Relaxed structures: Pb2Sn2SeS3

A uniaxial stress strained Pb2Sn2SeS3 along [001]. Positive strain is tensile. Indices refer to the conventional cell of the ordered crystal (Cmmm). On the tetragonal axes of the simpler crystal in which Se and S aren't told apart, [001] is of the type <100>. The atoms and the rest of the lattice relaxed, so that the only stress is the imposed one.

Pb2Sn2SeS3 (Cmmm), unstable to distortion according to a learned potential, relaxed in N12 (VASP):
{"group": "Cmmm", "cell": {"a": 8.347, "b": 11.832, "c": 4.175}, "sites": [["Pb", "4i", 0, 0.2536, 0], ["S", "2b", 0, 0.5, 0], ["S", "4f", 0.25, 0.25, 0.5], ["Se", "2a", 0, 0, 0], ["Sn", "4h", 0.244, 0.5, 0.5]]}

Pb2Sn2SeS3 (Cmmm), unstable to distortion according to a learned potential, relaxed in r2SCAN+rVV10+SOC (our DFT code):
{"group": "Cmmm", "cell": {"a": 8.349, "b": 11.822, "c": 4.175}, "sites": [["Pb", "4i", 0, 0.2532, 0], ["S", "2b", 0, 0.5, 0], ["S", "4f", 0.25, 0.25, 0.5], ["Se", "2a", 0, 0, 0], ["Sn", "4h", 0.2437, 0.5, 0.5]]}

Pb2Sn2SeS3 (Cmmm), unstable to distortion according to a learned potential, relaxed in HISS (our DFT code):
{"group": "Cmmm", "cell": {"a": 8.403, "b": 11.864, "c": 4.171}, "sites": [["Pb", "4i", 0, 0.2535, 0], ["S", "2b", 0, 0.5, 0], ["S", "4f", 0.25, 0.25, 0.5], ["Se", "2a", 0, 0, 0], ["Sn", "4h", 0.2442, 0.5, 0.5]]}

Pb2Sn2SeS3 (Cmmm), -0.5% uniaxial strain along [001], relaxed in r2SCAN (our DFT code):
{"group": "Cmmm", "cell": {"a": 8.431, "b": 11.914, "c": 4.181}, "sites": [["Pb", "4i", 0, 0.2535, 0], ["S", "2b", 0, 0.5, 0], ["S", "4f", 0.25, 0.25, 0.5], ["Se", "2a", 0, 0, 0], ["Sn", "4h", 0.2441, 0.5, 0.5]]}

Pb2Sn2SeS3 (Cmmm), -0.5% uniaxial strain along [001], relaxed in PBEsol (our DFT code):
{"group": "Cmmm", "cell": {"a": 8.336, "b": 11.77, "c": 4.129}, "sites": [["Pb", "4i", 0, 0.2535, 0], ["S", "2b", 0, 0.5, 0], ["S", "4f", 0.25, 0.25, 0.5], ["Se", "2a", 0, 0, 0], ["Sn", "4h", 0.2436, 0.5, 0.5]]}

Pb2Sn2SeS3 (Cmmm), -0.5% uniaxial strain along [001], relaxed in N12 (VASP):
{"group": "Cmmm", "cell": {"a": 8.371, "b": 11.836, "c": 4.154}, "sites": [["Pb", "4i", 0, 0.2535, 0], ["S", "2b", 0, 0.5, 0], ["S", "4f", 0.25, 0.25, 0.5], ["Se", "2a", 0, 0, 0], ["Sn", "4h", 0.2439, 0.5, 0.5]]}

Pb2Sn2SeS3 (Cmmm), -0.5% uniaxial strain along [001], relaxed in r2SCAN+rVV10+SOC (our DFT code):
{"group": "Cmmm", "cell": {"a": 8.374, "b": 11.824, "c": 4.154}, "sites": [["Pb", "4i", 0, 0.2532, 0], ["S", "2b", 0, 0.5, 0], ["S", "4f", 0.25, 0.25, 0.5], ["Se", "2a", 0, 0, 0], ["Sn", "4h", 0.2436, 0.5, 0.5]]}

Pb2Sn2SeS3 (Cmmm), -0.5% uniaxial strain along [001], relaxed in HISS (our DFT code):
{"group": "Cmmm", "cell": {"a": 8.421, "b": 11.866, "c": 4.151}, "sites": [["Pb", "4i", 0, 0.2534, 0], ["S", "2b", 0, 0.5, 0], ["S", "4f", 0.25, 0.25, 0.5], ["Se", "2a", 0, 0, 0], ["Sn", "4h", 0.2441, 0.5, 0.5]]}

Pb2Sn2SeS3 (Cmmm), -0.5% uniaxial strain along [001], relaxed in HSE06 (our DFT code):
{"group": "Cmmm", "cell": {"a": 8.445, "b": 11.898, "c": 4.158}, "sites": [["Pb", "4i", 0, 0.2534, 0], ["S", "2b", 0, 0.5, 0], ["S", "4f", 0.25, 0.25, 0.5], ["Se", "2a", 0, 0, 0], ["Sn", "4h", 0.244, 0.5, 0.5]]}

Pb2Sn2SeS3 (Cmmm), +0.5% uniaxial strain along [001], relaxed in r2SCAN (our DFT code):
{"group": "Cmmm", "cell": {"a": 8.383, "b": 11.907, "c": 4.223}, "sites": [["Pb", "4i", 0, 0.2536, 0], ["S", "2b", 0, 0.5, 0], ["S", "4f", 0.25, 0.25, 0.5], ["Se", "2a", 0, 0, 0], ["Sn", "4h", 0.2441, 0.5, 0.5]]}

Pb2Sn2SeS3 (Cmmm), +0.5% uniaxial strain along [001], relaxed in PBEsol (our DFT code):
{"group": "Cmmm", "cell": {"a": 8.282, "b": 11.765, "c": 4.171}, "sites": [["Pb", "4i", 0, 0.2536, 0], ["S", "2b", 0, 0.5, 0], ["S", "4f", 0.25, 0.25, 0.5], ["Se", "2a", 0, 0, 0], ["Sn", "4h", 0.2436, 0.5, 0.5]]}

Pb2Sn2SeS3 (Cmmm), +0.5% uniaxial strain along [001], relaxed in N12 (VASP):
{"group": "Cmmm", "cell": {"a": 8.325, "b": 11.829, "c": 4.196}, "sites": [["Pb", "4i", 0, 0.2537, 0], ["S", "2b", 0, 0.5, 0], ["S", "4f", 0.25, 0.25, 0.5], ["Se", "2a", 0, 0, 0], ["Sn", "4h", 0.244, 0.5, 0.5]]}

Pb2Sn2SeS3 (Cmmm), +0.5% uniaxial strain along [001], relaxed in r2SCAN+rVV10+SOC (our DFT code):
{"group": "Cmmm", "cell": {"a": 8.323, "b": 11.819, "c": 4.196}, "sites": [["Pb", "4i", 0, 0.2533, 0], ["S", "2b", 0, 0.5, 0], ["S", "4f", 0.25, 0.25, 0.5], ["Se", "2a", 0, 0, 0], ["Sn", "4h", 0.2437, 0.5, 0.5]]}

Pb2Sn2SeS3 (Cmmm), +0.5% uniaxial strain along [001], relaxed in HISS (our DFT code):
{"group": "Cmmm", "cell": {"a": 8.373, "b": 11.857, "c": 4.193}, "sites": [["Pb", "4i", 0, 0.2534, 0], ["S", "2b", 0, 0.5, 0], ["S", "4f", 0.25, 0.25, 0.5], ["Se", "2a", 0, 0, 0], ["Sn", "4h", 0.2442, 0.5, 0.5]]}

Pb2Sn2SeS3 (Cmmm), +0.5% uniaxial strain along [001], relaxed in HSE06 (our DFT code):
{"group": "Cmmm", "cell": {"a": 8.398, "b": 11.887, "c": 4.2}, "sites": [["Pb", "4i", 0, 0.2534, 0], ["S", "2b", 0, 0.5, 0], ["S", "4f", 0.25, 0.25, 0.5], ["Se", "2a", 0, 0, 0], ["Sn", "4h", 0.2441, 0.5, 0.5]]}

Pb2Sn2SeS3 (Cmmm), +1% uniaxial strain along [001], relaxed in r2SCAN (our DFT code):
{"group": "Cmmm", "cell": {"a": 8.36, "b": 11.903, "c": 4.244}, "sites": [["Pb", "4i", 0, 0.2537, 0], ["S", "2b", 0, 0.5, 0], ["S", "4f", 0.25, 0.25, 0.5], ["Se", "2a", 0, 0, 0], ["Sn", "4h", 0.2442, 0.5, 0.5]]}

Pb2Sn2SeS3 (Cmmm), +1% uniaxial strain along [001], relaxed in PBEsol (our DFT code):
{"group": "Cmmm", "cell": {"a": 8.251, "b": 11.763, "c": 4.192}, "sites": [["Pb", "4i", 0, 0.2536, 0], ["S", "2b", 0, 0.5, 0], ["S", "4f", 0.25, 0.25, 0.5], ["Se", "2a", 0, 0, 0], ["Sn", "4h", 0.2435, 0.5, 0.5]]}

Pb2Sn2SeS3 (Cmmm), +1% uniaxial strain along [001], relaxed in N12 (VASP):
{"group": "Cmmm", "cell": {"a": 8.302, "b": 11.825, "c": 4.216}, "sites": [["Pb", "4i", 0, 0.2538, 0], ["S", "2b", 0, 0.5, 0], ["S", "4f", 0.25, 0.25, 0.5], ["Se", "2a", 0, 0, 0], ["Sn", "4h", 0.2441, 0.5, 0.5]]}

Pb2Sn2SeS3 (Cmmm), +1% uniaxial strain along [001], relaxed in r2SCAN+rVV10+SOC (our DFT code):
{"group": "Cmmm", "cell": {"a": 8.296, "b": 11.816, "c": 4.217}, "sites": [["Pb", "4i", 0, 0.2534, 0], ["S", "2b", 0, 0.5, 0], ["S", "4f", 0.25, 0.25, 0.5], ["Se", "2a", 0, 0, 0], ["Sn", "4h", 0.2437, 0.5, 0.5]]}

Pb2Sn2SeS3 (Cmmm), +1% uniaxial strain along [001], relaxed in HISS (our DFT code):
{"group": "Cmmm", "cell": {"a": 8.331, "b": 11.86, "c": 4.214}, "sites": [["Pb", "4i", 0, 0.2536, 0], ["S", "2b", 0, 0.5, 0], ["S", "4f", 0.25, 0.25, 0.5], ["Se", "2a", 0, 0, 0], ["Sn", "4h", 0.2442, 0.5, 0.5]]}

Pb2Sn2SeS3 (Cmmm), +1% uniaxial strain along [001], relaxed in HSE06 (our DFT code):
{"group": "Cmmm", "cell": {"a": 8.357, "b": 11.892, "c": 4.221}, "sites": [["Pb", "4i", 0, 0.2536, 0], ["S", "2b", 0, 0.5, 0], ["S", "4f", 0.25, 0.25, 0.5], ["Se", "2a", 0, 0, 0], ["Sn", "4h", 0.2441, 0.5, 0.5]]}

Pb2Sn2SeS3 (Cmmm), +1% uniaxial strain along [001], other dimensions held, relaxed in r2SCAN (our DFT code):
{"group": "Cmmm", "cell": {"a": 8.404, "b": 11.907, "c": 4.244}, "sites": [["Pb", "4i", 0, 0.2537, 0], ["S", "2b", 0, 0.5, 0], ["S", "4f", 0.25, 0.25, 0.5], ["Se", "2a", 0, 0, 0], ["Sn", "4h", 0.2443, 0.5, 0.5]]}

Pb2Sn2SeS3 (Cmmm), +1% uniaxial strain along [001], other dimensions held, relaxed in PBEsol (our DFT code):
{"group": "Cmmm", "cell": {"a": 8.315, "b": 11.768, "c": 4.192}, "sites": [["Pb", "4i", 0, 0.2536, 0], ["S", "2b", 0, 0.5, 0], ["S", "4f", 0.25, 0.25, 0.5], ["Se", "2a", 0, 0, 0], ["Sn", "4h", 0.2437, 0.5, 0.5]]}

Pb2Sn2SeS3 (Cmmm), +1% uniaxial strain along [001], other dimensions held, relaxed in N12 (VASP):
{"group": "Cmmm", "cell": {"a": 8.347, "b": 11.834, "c": 4.216}, "sites": [["Pb", "4i", 0, 0.2537, 0], ["S", "2b", 0, 0.5, 0], ["S", "4f", 0.25, 0.25, 0.5], ["Se", "2a", 0, 0, 0], ["Sn", "4h", 0.2441, 0.5, 0.5]]}

Pb2Sn2SeS3 (Cmmm), +1% uniaxial strain along [001], other dimensions held, relaxed in r2SCAN+rVV10+SOC (our DFT code):
{"group": "Cmmm", "cell": {"a": 8.352, "b": 11.818, "c": 4.217}, "sites": [["Pb", "4i", 0, 0.2534, 0], ["S", "2b", 0, 0.5, 0], ["S", "4f", 0.25, 0.25, 0.5], ["Se", "2a", 0, 0, 0], ["Sn", "4h", 0.2438, 0.5, 0.5]]}

Pb2Sn2SeS3 (Cmmm), +1% uniaxial strain along [001], other dimensions held, relaxed in HISS (our DFT code):
{"group": "Cmmm", "cell": {"a": 8.405, "b": 11.856, "c": 4.214}, "sites": [["Pb", "4i", 0, 0.2536, 0], ["S", "2b", 0, 0.5, 0], ["S", "4f", 0.25, 0.25, 0.5], ["Se", "2a", 0, 0, 0], ["Sn", "4h", 0.2444, 0.5, 0.5]]}

Pb2Sn2SeS3 (Cmmm), +1% uniaxial strain along [001], other dimensions held, relaxed in HSE06 (our DFT code):
{"group": "Cmmm", "cell": {"a": 8.425, "b": 11.903, "c": 4.221}, "sites": [["Pb", "4i", 0, 0.2536, 0], ["S", "2b", 0, 0.5, 0], ["S", "4f", 0.25, 0.25, 0.5], ["Se", "2a", 0, 0, 0], ["Sn", "4h", 0.2443, 0.5, 0.5]]}
